Relaxed structures: Mg2RhAl3

In Mg2RhAl3 at 10 GPa, every Mg atom was replaced by Zn, Cd or Hg. Each began in the structure of Mg2RhAl3, and the atoms and the lattice relaxed at 10 GPa within its symmetry.

Mg2RhAl3 (R-3m), at 10 GPa, relaxed in BLYP (Quantum ESPRESSO):
{"group": "R-3m", "cell": {"a": 5.158, "c": 12.339}, "sites": [["Al", "9d", 0, 0.5, 0.5], ["Mg", "6c", 0, 0, 0.3717], ["Rh", "3a", 0, 0, 0]]}

Mg2RhAl3 (R-3m), at 10 GPa, relaxed in SCAN+rVV10 (VASP):
{"group": "R-3m", "cell": {"a": 5.084, "c": 12.153}, "sites": [["Al", "9d", 0, 0.5, 0.5], ["Mg", "6c", 0, 0, 0.3711], ["Rh", "3a", 0, 0, 0]]}

Mg2RhAl3 (R-3m), at 10 GPa, relaxed in HSEsol (our DFT code):
{"group": "R-3m", "cell": {"a": 5.093, "c": 12.102}, "sites": [["Al", "9d", 0, 0.5, 0.5], ["Mg", "6c", 0, 0, 0.3719], ["Rh", "3a", 0, 0, 0]]}

Zn2RhAl3 (R-3m), at 10 GPa, relaxed in r2SCAN (our DFT code):
{"group": "R-3m", "cell": {"a": 5.061, "c": 11.555}, "sites": [["Al", "9d", 0, 0.5, 0.5], ["Rh", "3a", 0, 0, 0], ["Zn", "6c", 0, 0, 0.3736]]}

Zn2RhAl3 (R-3m), at 10 GPa, relaxed in PBEsol (our DFT code):
{"group": "R-3m", "cell": {"a": 5.063, "c": 11.495}, "sites": [["Al", "9d", 0, 0.5, 0.5], ["Rh", "3a", 0, 0, 0], ["Zn", "6c", 0, 0, 0.3737]]}

Zn2RhAl3 (R-3m), at 10 GPa, relaxed in BLYP (Quantum ESPRESSO):
{"group": "R-3m", "cell": {"a": 5.238, "c": 11.512}, "sites": [["Al", "9d", 0, 0.5, 0.5], ["Rh", "3a", 0, 0, 0], ["Zn", "6c", 0, 0, 0.3748]]}

Zn2RhAl3 (R-3m), at 10 GPa, relaxed in r2SCAN+SOC (our DFT code):
{"group": "R-3m", "cell": {"a": 5.06, "c": 11.556}, "sites": [["Al", "9d", 0, 0.5, 0.5], ["Rh", "3a", 0, 0, 0], ["Zn", "6c", 0, 0, 0.3735]]}

Zn2RhAl3 (R-3m), at 10 GPa, relaxed in HSEsol (our DFT code):
{"group": "R-3m", "cell": {"a": 5.083, "c": 11.389}, "sites": [["Al", "9d", 0, 0.5, 0.5], ["Rh", "3a", 0, 0, 0], ["Zn", "6c", 0, 0, 0.3748]]}

Zn2RhAl3 (R-3m), at 10 GPa, relaxed in HSE06 (our DFT code):
{"group": "R-3m", "cell": {"a": 5.115, "c": 11.465}, "sites": [["Al", "9d", 0, 0.5, 0.5], ["Rh", "3a", 0, 0, 0], ["Zn", "6c", 0, 0, 0.3748]]}

Cd2RhAl3 (R-3m), at 10 GPa, relaxed in r2SCAN (our DFT code):
{"group": "R-3m", "cell": {"a": 5.214, "c": 11.974}, "sites": [["Al", "9d", 0, 0.5, 0.5], ["Cd", "6c", 0, 0, 0.3738], ["Rh", "3a", 0, 0, 0]]}

Cd2RhAl3 (R-3m), at 10 GPa, relaxed in PBEsol (our DFT code):
{"group": "R-3m", "cell": {"a": 5.207, "c": 11.881}, "sites": [["Al", "9d", 0, 0.5, 0.5], ["Cd", "6c", 0, 0, 0.374], ["Rh", "3a", 0, 0, 0]]}

Cd2RhAl3 (R-3m), at 10 GPa, relaxed in BLYP (Quantum ESPRESSO):
{"group": "R-3m", "cell": {"a": 5.387, "c": 11.969}, "sites": [["Al", "9d", 0, 0.5, 0.5], ["Cd", "6c", 0, 0, 0.3743], ["Rh", "3a", 0, 0, 0]]}

Cd2RhAl3 (R-3m), at 10 GPa, relaxed in r2SCAN+SOC (our DFT code):
{"group": "R-3m", "cell": {"a": 5.212, "c": 11.974}, "sites": [["Al", "9d", 0, 0.5, 0.5], ["Cd", "6c", 0, 0, 0.3738], ["Rh", "3a", 0, 0, 0]]}

Cd2RhAl3 (R-3m), at 10 GPa, relaxed in HSEsol (our DFT code):
{"group": "R-3m", "cell": {"a": 5.221, "c": 11.772}, "sites": [["Al", "9d", 0, 0.5, 0.5], ["Cd", "6c", 0, 0, 0.3744], ["Rh", "3a", 0, 0, 0]]}

Cd2RhAl3 (R-3m), at 10 GPa, relaxed in HSE06 (our DFT code):
{"group": "R-3m", "cell": {"a": 5.256, "c": 11.861}, "sites": [["Al", "9d", 0, 0.5, 0.5], ["Cd", "6c", 0, 0, 0.3743], ["Rh", "3a", 0, 0, 0]]}

Hg2RhAl3 (R-3m), at 10 GPa, relaxed in r2SCAN (our DFT code):
{"group": "R-3m", "cell": {"a": 5.405, "c": 11.453}, "sites": [["Al", "9d", 0, 0.5, 0.5], ["Hg", "6c", 0, 0, 0.3728], ["Rh", "3a", 0, 0, 0]]}

Hg2RhAl3 (R-3m), at 10 GPa, relaxed in PBEsol (our DFT code):
{"group": "R-3m", "cell": {"a": 5.392, "c": 11.388}, "sites": [["Al", "9d", 0, 0.5, 0.5], ["Hg", "6c", 0, 0, 0.3732], ["Rh", "3a", 0, 0, 0]]}

Hg2RhAl3 (R-3m), at 10 GPa, relaxed in BLYP (Quantum ESPRESSO):
{"group": "R-3m", "cell": {"a": 5.633, "c": 11.431}, "sites": [["Al", "9d", 0, 0.5, 0.5], ["Hg", "6c", 0, 0, 0.3718], ["Rh", "3a", 0, 0, 0]]}

Hg2RhAl3 (R-3m), at 10 GPa, relaxed in r2SCAN+SOC (our DFT code):
{"group": "R-3m", "cell": {"a": 5.399, "c": 11.421}, "sites": [["Al", "9d", 0, 0.5, 0.5], ["Hg", "6c", 0, 0, 0.373], ["Rh", "3a", 0, 0, 0]]}

Hg2RhAl3 (R-3m), at 10 GPa, relaxed in SCAN+rVV10 (VASP):
{"group": "R-3m", "cell": {"a": 5.415, "c": 11.234}, "sites": [["Al", "9d", 0, 0.5, 0.5], ["Hg", "6c", 0, 0, 0.3718], ["Rh", "3a", 0, 0, 0]]}

Hg2RhAl3 (R-3m), at 10 GPa, relaxed in HSEsol (our DFT code):
{"group": "R-3m", "cell": {"a": 5.373, "c": 11.353}, "sites": [["Al", "9d", 0, 0.5, 0.5], ["Hg", "6c", 0, 0, 0.3734], ["Rh", "3a", 0, 0, 0]]}

Hg2RhAl3 (R-3m), at 10 GPa, relaxed in HSE06 (our DFT code):
{"group": "R-3m", "cell": {"a": 5.41, "c": 11.425}, "sites": [["Al", "9d", 0, 0.5, 0.5], ["Hg", "6c", 0, 0, 0.3733], ["Rh", "3a", 0, 0, 0]]}
